Computed properties of HgTa2O6 (P42/mnm)

HgTa2O6 was modelled from ZnTa2O6 (P42/mnm) by replacing Zn by Hg.

We optimised the atoms and lattice with plane-wave PBEsol in VASP, keeping the symmetry. For comparison we relaxed it with the hybrid HSE06 (VASP) and the machine-learned potential MACE-MPA-0.

Computing times, on virtual CPUs of a shared Intel Xeon server
Method | k-points | One run
PBEsol (VASP) | 5×5×3 | 2.8 min on 1 CPU
r2SCAN (VASP) | 5×5×3 | 3.6 min on 4 CPUs
N12-SX (VASP) | 3×3×2 | 14 min on 16 CPUs
HSE06 (VASP) | 3×3×2 | 12 min on 16 CPUs
MACE-MPA-0 | n/a | under 1 s on 1 CPU
One run is the wall time to compute the 18-atom cell from scratch, at fixed geometry with those k-points, plus any analysis of its bands, orbitals and charges, which differs between methods. Semilocal runs correct the energies, forces and stresses of N12-SX (VASP) and HSE06 (VASP) for a coarse k-mesh, and a single run's time leaves them out.

Spin-orbit coupling is left out of the properties listed below, though the crystal holds Hg. A static permittivity above about 25 can be sensitive to the pseudopotential for Ta. Programs then differ by 10 to 40%, and two that agree can share an error. The HSE06 k-mesh is coarse, which can put its gap about 0.05 eV off.

Band gap (eV): PBEsol gives 2.27, HSE06 gives 3.94
Formation energy (eV/atom): PBEsol gives −2.323, HSE06 gives −2.344, MACE-MPA-0 gives −2.430
Volume per atom (Å³): PBEsol gives 12.75, HSE06 gives 12.73, MACE-MPA-0 gives 13.18
Mean static permittivity: PBEsol gives 39.1
Bulk modulus (GPa): PBEsol gives 191, MACE-MPA-0 gives 178
Harmonic-mean electron mass (m_e): PBEsol gives 1.017, HSE06 gives 0.983

In PBEsol the gap is direct; the valence edge is mainly O p; the conduction edge is mainly Hg s and Ta d.

At 0 K, PBEsol finds no imaginary vibration at the zone centre.

data_HgTa2O6
_symmetry_space_group_name_H-M 'P42/mnm'
_symmetry_Int_Tables_number 136
_cell_length_a 4.907
_cell_length_b 4.907
_cell_length_c 9.532
_cell_angle_alpha 90
_cell_angle_beta 90
_cell_angle_gamma 90
loop_
_atom_site_label
_atom_site_fract_x
_atom_site_fract_y
_atom_site_fract_z
O1 0.3251 0.3251 0
O2 0.2812 0.2812 0.3032
Hg1 0 0 0
Ta1 0 0 0.3305

Ta has 6 O at 1.97 to 2.02 Å; Hg has 6 O at 2.26 to 2.41 Å.